Relaxed structures: Ti2SiGe

In Ti2SiGe, every Ti atom was replaced by Mo or W. Each began in the structure of Ti2SiGe, and the atoms and the lattice relaxed within its symmetry.

Ti2SiGe (Pmmm), relaxed in BEEF-vdW (VASP):
{"group": "Pmmm", "cell": {"a": 3.66, "b": 3.793, "c": 4.435}, "sites": [["Ge", "1f", 0.5, 0.5, 0], ["Si", "1g", 0, 0.5, 0.5], ["Ti", "1a", 0, 0, 0], ["Ti", "1d", 0.5, 0, 0.5]]}

Ti2SiGe (Pmmm), relaxed in HSE06 (our DFT code):
{"group": "Pmmm", "cell": {"a": 3.62, "b": 3.741, "c": 4.499}, "sites": [["Ge", "1f", 0.5, 0.5, 0], ["Si", "1g", 0, 0.5, 0.5], ["Ti", "1a", 0, 0, 0], ["Ti", "1d", 0.5, 0, 0.5]]}

Mo2SiGe (Pmmm), unstable to distortion according to a learned potential, relaxed in r2SCAN (our DFT code):
{"group": "Pmmm", "cell": {"a": 3.285, "b": 3.915, "c": 4.621}, "sites": [["Ge", "1f", 0.5, 0.5, 0], ["Mo", "1a", 0, 0, 0], ["Mo", "1d", 0.5, 0, 0.5], ["Si", "1g", 0, 0.5, 0.5]]}

Mo2SiGe (Pmmm), unstable to distortion according to a learned potential, relaxed in PBEsol (our DFT code):
{"group": "Pmmm", "cell": {"a": 3.245, "b": 3.935, "c": 4.594}, "sites": [["Ge", "1f", 0.5, 0.5, 0], ["Mo", "1a", 0, 0, 0], ["Mo", "1d", 0.5, 0, 0.5], ["Si", "1g", 0, 0.5, 0.5]]}

Mo2SiGe (Pmmm), unstable to distortion according to a learned potential, relaxed in BEEF-vdW (VASP):
{"group": "Pmmm", "cell": {"a": 3.292, "b": 3.96, "c": 4.658}, "sites": [["Ge", "1f", 0.5, 0.5, 0], ["Mo", "1a", 0, 0, 0], ["Mo", "1d", 0.5, 0, 0.5], ["Si", "1g", 0, 0.5, 0.5]]}

Mo2SiGe (Pmmm), unstable to distortion according to a learned potential, relaxed in HSE06 (our DFT code):
{"group": "Pmmm", "cell": {"a": 3.369, "b": 3.729, "c": 4.698}, "sites": [["Ge", "1f", 0.5, 0.5, 0], ["Mo", "1a", 0, 0, 0], ["Mo", "1d", 0.5, 0, 0.5], ["Si", "1g", 0, 0.5, 0.5]]}

W2SiGe (Pmmm), unstable to distortion according to a learned potential, relaxed in PBEsol (our DFT code):
{"group": "Pmmm", "cell": {"a": 3.214, "b": 4.014, "c": 4.59}, "sites": [["Ge", "1f", 0.5, 0.5, 0], ["Si", "1g", 0, 0.5, 0.5], ["W", "1a", 0, 0, 0], ["W", "1d", 0.5, 0, 0.5]]}

W2SiGe (Pmmm), unstable to distortion according to a learned potential, relaxed in BEEF-vdW (VASP):
{"group": "Pmmm", "cell": {"a": 3.251, "b": 4.043, "c": 4.644}, "sites": [["Ge", "1f", 0.5, 0.5, 0], ["Si", "1g", 0, 0.5, 0.5], ["W", "1a", 0, 0, 0], ["W", "1d", 0.5, 0, 0.5]]}

W2SiGe (Pmmm), unstable to distortion according to a learned potential, relaxed in HSE06 (our DFT code):
{"group": "Pmmm", "cell": {"a": 3.194, "b": 4.041, "c": 4.611}, "sites": [["Ge", "1f", 0.5, 0.5, 0], ["Si", "1g", 0, 0.5, 0.5], ["W", "1a", 0, 0, 0], ["W", "1d", 0.5, 0, 0.5]]}

W2SiGe (Pmmm), held on the lattice of Ti2SiGe, relaxed in r2SCAN (our DFT code):
{"group": "Pmmm", "cell": {"a": 3.65, "b": 3.764, "c": 4.439}, "sites": [["Ge", "1f", 0.5, 0.5, 0], ["Si", "1g", 0, 0.5, 0.5], ["W", "1a", 0, 0, 0], ["W", "1d", 0.5, 0, 0.5]]}

W2SiGe (Pmmm), held on the lattice of Ti2SiGe, relaxed in PBEsol (our DFT code):
{"group": "Pmmm", "cell": {"a": 3.624, "b": 3.769, "c": 4.35}, "sites": [["Ge", "1f", 0.5, 0.5, 0], ["Si", "1g", 0, 0.5, 0.5], ["W", "1a", 0, 0, 0], ["W", "1d", 0.5, 0, 0.5]]}

W2SiGe (Pmmm), held on the lattice of Ti2SiGe, relaxed in BEEF-vdW (VASP):
{"group": "Pmmm", "cell": {"a": 3.659, "b": 3.792, "c": 4.437}, "sites": [["Ge", "1f", 0.5, 0.5, 0], ["Si", "1g", 0, 0.5, 0.5], ["W", "1a", 0, 0, 0], ["W", "1d", 0.5, 0, 0.5]]}

W2SiGe (Pmmm), held on the lattice of Ti2SiGe, relaxed in HSE06 (our DFT code):
{"group": "Pmmm", "cell": {"a": 3.62, "b": 3.741, "c": 4.499}, "sites": [["Ge", "1f", 0.5, 0.5, 0], ["Si", "1g", 0, 0.5, 0.5], ["W", "1a", 0, 0, 0], ["W", "1d", 0.5, 0, 0.5]]}
